Monoclinic Os2S5 from first principles

Os2S5 was built from Ru2O5 (P-1) by replacing Ru by Os, then replacing O by S.

The geometry is from r2SCAN (our DFT code, 500 eV cutoff) under symmetry constraints. Values from the hybrid HSE06 (our DFT code) and PBEsol (our DFT code) follow a separate relaxation.

Computing times, on virtual CPUs of a shared AMD EPYC server
Method | k-points | One run
r2SCAN (our DFT code) | 9×9×9 | 1.8 min on 1 CPU
PBEsol (our DFT code) | 9×9×9 | 62 s on 1 CPU
TM (VASP) | 9×9×9 | not given
HSE06 (our DFT code) | 7×7×7 | 40 s on 6 CPUs
One run is the wall time to compute the 7-atom cell from scratch, at fixed geometry with those k-points, plus any analysis of its bands, orbitals and charges, which differs between methods.

r2SCAN: This metal's phonons change too much with the k-mesh or smearing to give. The formation energy's elemental references include the S8 molecule. HSE06 tends to make a metal's bands too wide and its moments too large, so a GGA is often nearer to measurement. The density of states is a broadened average over interpolated bands, and can be 20% or more from the value at the Fermi level itself.

{"space_group": "C2/m (No. 12)", "abc_angstrom": [10.927, 4.56, 7.393], "angles": [90, 129.21, 90], "sites": [["S", "2a", 0, 0, 0], ["S", "4i", 0.3548, 0, 0.5284], ["S", "4i", 0.1635, 0, 0.7373], ["Os", "4i", 0.0749, 0, 0.3425]]}

At 0 K, r2SCAN finds no imaginary vibration at the zone centre, though HSE06 finds it unstable, with imaginary vibration at the zone centre (down to 71i cm⁻¹).

Formation energy (eV/atom): r2SCAN gives −0.023, HSE06 gives 0.109, PBEsol gives −0.006
Volume per atom (Å³): r2SCAN gives 20.39, HSE06 gives 20.26, PBEsol gives 19.71
Bulk modulus (GPa): PBEsol gives 51
Density of states at E_F (states/eV per atom): r2SCAN gives 0.34, HSE06 gives 0.23, PBEsol gives 0.35
Shear modulus (GPa): PBEsol gives 30
Debye temperature from elasticity (K): PBEsol gives 262

It has no band gap in r2SCAN, and the states at the Fermi level are mainly S p and Os d. It has none in HSE06 either. With 12×12×12 k-points in place of 9×9×9, r2SCAN gives a density of states at E_F of 0.38 states/eV per atom. Local-orbital LDA in the program SIESTA disagrees on the formation energy, giving −0.160 eV/atom.